Computed properties of Ba6SnSiO2 (P4/mmm)

This crystal was derived from Ca3SiO (Pnma) by replacing 50% of the Si by Sn in an ordered pattern, then rearranging the Sn and Si atoms into a pattern of space group P4/mmm, then replacing Ca by Ba.

How was it computed?
VASP relaxed the cell in r2SCAN, with PBE PAW potentials (O, Si, Sn_d, Ba_sv_GW), a 520 eV cutoff, Gaussian smearing of 0.1 eV. A copy was also relaxed with PBEsol (VASP) and the machine-learned potential SevenNet-l3i5.

Computing times, on virtual CPUs of a shared Intel Xeon server
Method | k-points | One run
r2SCAN (VASP) | 5×5×6 | 7.3 min on 4 CPUs
PBEsol (VASP) | 5×5×6 | 7.5 min on 1 CPU
LAK (VASP) | 5×5×6 | 16 min on 2 CPUs
B1WC (VASP) | 3×3×4 | 6.6 min on 16 CPUs
HSE06 (VASP) | 6×6×8 | 82 min on 16 CPUs
SevenNet-l3i5 | n/a | under 1 s on 1 CPU
One run is the wall time to compute the 10-atom cell from scratch, at fixed geometry with those k-points, plus any analysis of its bands, orbitals and charges, which differs between methods. HSE06 (VASP) takes its exact exchange from every second k-point along each axis.

A machine-learned potential finds that this structure, once disturbed, distorts and gains at least 19 meV per atom.

What does the calculation predict?
Property | Method and value
Formation energy (eV/atom) | r2SCAN gives −1.512, PBEsol gives −1.390, SevenNet-l3i5 gives −1.297
Volume per atom (Å³) | r2SCAN gives 31.74, PBEsol gives 30.43, SevenNet-l3i5 gives 32.82
Highest TO phonon at Γ (cm⁻¹) | SevenNet-l3i5 gives 233

It has no band gap in r2SCAN. It has none in HSE06 either. SG4 in the program VASP disagrees on the highest TO phonon at Γ, giving 297 cm⁻¹.

What is known of its stability?
At 0 K, r2SCAN finds a vibration that is very soft or unstable.

Where are the atoms?
The crystal is tetragonal (P4/mmm). Its primitive cell in POSCAR format:
Ba6SnSiO2
1.0
3.8299 -5.4163 3.8299
3.8299 5.4163 3.8299
-3.8252 0 3.8252
O Sn Si Ba
2 1 1 6
Direct
0 0 0
0.5 0.5 0
0 0.5 0.5
0.5 0 0.5
0.746 0.246 0
0.254 0.754 0
0.746 0.754 0
0.254 0.246 0
0 0 0.5
0.5 0.5 0.5